Relaxed structures: MoCr

The outermost plane of Cr on both faces of a (110) film of MoCr was replaced by Ti, Fe or W. The film has 10 atoms in its cell. They relaxed, at the in-plane lattice that an earlier step gave it.

A (110) film of MoCr, about 10 Å thick, relaxed in PBEsol (our DFT code):
10
Lattice="2.9835 0 0 0 4.2194 0 0 0 21.4395" pbc="T T F"
Mo 0 2.11 6.518
Cr 1.492 0 6.663
Mo 0 0 8.6
Cr 1.492 2.11 8.595
Cr 1.492 0 10.72
Mo 0 2.11 10.72
Mo 0 0 12.84
Cr 1.492 2.11 12.845
Cr 1.492 0 14.777
Mo 0 2.11 14.922

A (110) film of MoCr, about 10 Å thick, relaxed in r2SCAN (VASP):
10
Lattice="2.9835 0 0 0 4.2194 0 0 0 21.4395" pbc="T T F"
Mo 0 2.11 6.467
Cr 1.492 0 6.605
Mo 0 0 8.573
Cr 1.492 2.11 8.572
Cr 1.492 0 10.72
Mo 0 2.11 10.72
Mo 0 0 12.866
Cr 1.492 2.11 12.868
Cr 1.492 0 14.834
Mo 0 2.11 14.973

A (110) film of MoCr, about 10 Å thick, with Ti for the outermost Cr, relaxed in PBEsol (our DFT code):
10
Lattice="2.9835 0 0 0 4.2194 0 0 0 21.4036" pbc="T T F"
Ti 1.492 0 6.392
Mo 0 2.11 6.479
Mo 0 0 8.618
Cr 1.492 2.11 8.574
Cr 1.492 0 10.702
Mo 0 2.11 10.702
Mo 0 0 12.785
Cr 1.492 2.11 12.83
Mo 0 2.11 14.925
Ti 1.492 0 15.011

A (110) film of MoCr, about 10 Å thick, with Ti for the outermost Cr, relaxed in r2SCAN (VASP):
10
Lattice="2.9835 0 0 0 4.2194 0 0 0 21.4036" pbc="T T F"
Ti 1.492 0 6.325
Mo 0 2.11 6.41
Cr 1.492 2.11 8.543
Mo 0 0 8.593
Cr 1.492 0 10.702
Mo 0 2.11 10.702
Mo 0 0 12.811
Cr 1.492 2.11 12.86
Mo 0 2.11 14.993
Ti 1.492 0 15.079

A (110) film of MoCr, about 10 Å thick, with Fe for the outermost Cr, spin-polarized, relaxed in PBEsol (our DFT code):
10
Lattice="2.9835 0 0 0 4.2194 0 0 0 21.4036" pbc="T T F"
Mo 0 2.11 6.489
Fe 1.492 0 6.695
Cr 1.492 2.11 8.542
Mo 0 0 8.603
Cr 1.492 0 10.702
Mo 0 2.11 10.702
Mo 0 0 12.801
Cr 1.492 2.11 12.861
Fe 1.492 0 14.708
Mo 0 2.11 14.914

A (110) film of MoCr, about 10 Å thick, with Fe for the outermost Cr, spin-polarized, relaxed in r2SCAN (VASP) (doubtful):
10
Lattice="2.9835 0 0 0 4.2194 0 0 0 21.4036" pbc="T T F"
Fe 1.492 0 6.416
Mo 0 2.11 6.53
Mo 0 0 8.547
Cr 1.492 2.11 8.544
Cr 1.492 0 10.702
Mo 0 2.11 10.702
Mo 0 0 12.857
Cr 1.492 2.11 12.859
Mo 0 2.11 14.874
Fe 1.492 0 14.988

A (110) film of MoCr, about 10 Å thick, with W for the outermost Cr, relaxed in PBEsol (our DFT code):
10
Lattice="2.9835 0 0 0 4.2194 0 0 0 21.4036" pbc="T T F"
W 1.492 0 6.412
Mo 0 2.11 6.433
Mo 0 0 8.604
Cr 1.492 2.11 8.579
Cr 1.492 0 10.702
Mo 0 2.11 10.702
Mo 0 0 12.8
Cr 1.492 2.11 12.825
W 1.492 0 14.992
Mo 0 2.11 14.971

A (110) film of MoCr, about 10 Å thick, with W for the outermost Cr, relaxed in r2SCAN (VASP):
10
Lattice="2.9835 0 0 0 4.2194 0 0 0 21.4036" pbc="T T F"
W 1.492 0 6.362
Mo 0 2.11 6.378
Cr 1.492 2.11 8.55
Mo 0 0 8.581
Cr 1.492 0 10.702
Mo 0 2.11 10.702
Mo 0 0 12.823
Cr 1.492 2.11 12.854
W 1.492 0 15.042
Mo 0 2.11 15.025
